Orthorhombic Rh2CuNiAl2 from first principles

Rh2CuNiAl2 was built from RhCoAl (Fmmm; itself made from Al2Cu by substitution) by replacing Co by Cu, then replacing 50% of the Cu by Ni in an ordered pattern, then rearranging the Ni and Cu atoms into a pattern of space group Cmmm.

r2SCAN: meta-GGA DFT (VASP), gave the structure
PBEsol: plane-wave DFT (Quantum ESPRESSO), relaxed for itself
PET-OMat-S: machine-learned potential, relaxed for itself
LDA: plane-wave DFT (VASP), at the r2SCAN geometry

Computing times, on virtual CPUs of a shared Intel Xeon server
Method | k-points | One run
r2SCAN (VASP) | 6×6×6 | not given
r2SCAN (GPAW) | 6×6×6 | 13 min on 8 CPUs
PBEsol (Quantum ESPRESSO) | 6×6×6 | not given
LDA (VASP) | 6×6×6 | not given
MVS (VASP) | 6×6×6 | not given
PET-OMat-S | n/a | under 1 s on 1 CPU
One run is the wall time to compute the 12-atom cell from scratch, at fixed geometry with those k-points, plus any analysis of its bands, orbitals and charges, which differs between methods.

The properties listed below are for a state with no moment on Ni. The density of states is a broadened average over interpolated bands, and can be 20% or more from the value at the Fermi level itself.

The crystal is orthorhombic (Cmmm). Its primitive cell in extended XYZ format, in Å:
12
Lattice="5.4839 0 0 0 3.9103 4.2987 0 -3.9103 4.2987" pbc="T T T"
Al 2.742 -0.033 7.213
Al 0 -0.033 2.654
Al 2.742 -0.033 1.458
Al 0 -0.033 6.017
Ni 2.742 1.924 4.335
Ni 2.742 -1.991 4.335
Cu 0 -2.043 4.335
Cu 0 1.976 4.335
Rh 1.393 1.922 2.186
Rh 4.091 -1.989 2.186
Rh 4.091 1.922 2.186
Rh 1.393 -1.989 2.186

Method | Formation energy (eV/atom) | Volume per atom (Å³) | Bulk modulus (GPa) | Density of states within 0.4 eV of E_F (states/eV per atom)
r2SCAN | −0.296 | 15.36 | n/a | 0.52
PBEsol | −0.236 | 15.15 | n/a | 0.57
PET-OMat-S | −0.276 | 15.71 | 111 | n/a
LDA | n/a | n/a | n/a | 0.58

It has no band gap in r2SCAN, and the states at the Fermi level are mainly Ni d and Rh d.

At 0 K, PET-OMat-S finds no imaginary vibration at the zone centre. In r2SCAN another ordering, of space group Cmcm, lies 3 meV/atom lower.